Computed properties of LaPtBN (P4/nmm)

The starting structure is a calculated one from the Alexandria database (agm002137797).

How was it computed?
Structure relaxed by r2SCAN in our DFT code. Relaxed separately: PBEsol (our DFT code) and the machine-learned potential PET-OMAD-S.

Computing times, on virtual CPUs of a shared AMD EPYC server
Method | k-points | One run
r2SCAN (our DFT code) | 9×9×5 | 44 s on 1 CPU
r2SCAN (VASP) | 9×9×5 | not given
PBEsol (our DFT code) | 9×9×5 | 25 s on 1 CPU
rMS-RPBEl (VASP) | 9×9×5 | not given
r2SCAN+SOC (our DFT code) | 9×9×5 | 64 s on 1 CPU
HSE06 (our DFT code) | 9×9×5 | 51 s on 6 CPUs
PET-OMAD-S | n/a | under 1 s on 1 CPU
One run is the wall time to compute the 8-atom cell from scratch, at fixed geometry with those k-points, plus any analysis of its bands, orbitals and charges, which differs between methods.

The density of states is a broadened average over interpolated bands, and can be 20% or more from the value at the Fermi level itself.

Where are the atoms?
The crystal is tetragonal (P4/nmm). Its primitive cell in fractional coordinates:
a, b, c = 3.837, 3.837, 7.868 Å; α, β, γ = 90°, 90°, 90°
B 0.5 0 0.8371
B 0 0.5 0.1629
N 0.5 0 0.6542
N 0 0.5 0.3458
La 0.5 0 0.334
La 0 0.5 0.666
Pt 0 0 0
Pt 0.5 0.5 0

What is known of its stability?
At 0 K, PBEsol finds no imaginary vibration at the zone centre.

What does the calculation predict?
Property | Method and value
Formation energy (eV/atom) | r2SCAN gives −1.250, PBEsol gives −1.189, PET-OMAD-S gives −1.105
Volume per atom (Å³) | r2SCAN gives 14.48, PBEsol gives 14.13, PET-OMAD-S gives 14.35
Bulk modulus (GPa) | PBEsol gives 185, PET-OMAD-S gives 156
Density of states at E_F (states/eV per atom) | r2SCAN gives 0.29, PBEsol gives 0.31
Shear modulus (GPa) | PBEsol gives 87, PET-OMAD-S gives 62
Debye temperature from elasticity (K) | PBEsol gives 395, PET-OMAD-S gives 336

It has no band gap in r2SCAN. It has none in HSE06 either.

What has been measured?
The measured lattice constant a is 3.824 Å (quoted by Jung et al., 2013), while r2SCAN gives 3.837 Å. The measured lattice constant c is 7.8649 Å (quoted by Jung et al., 2013), while r2SCAN gives 7.868 Å.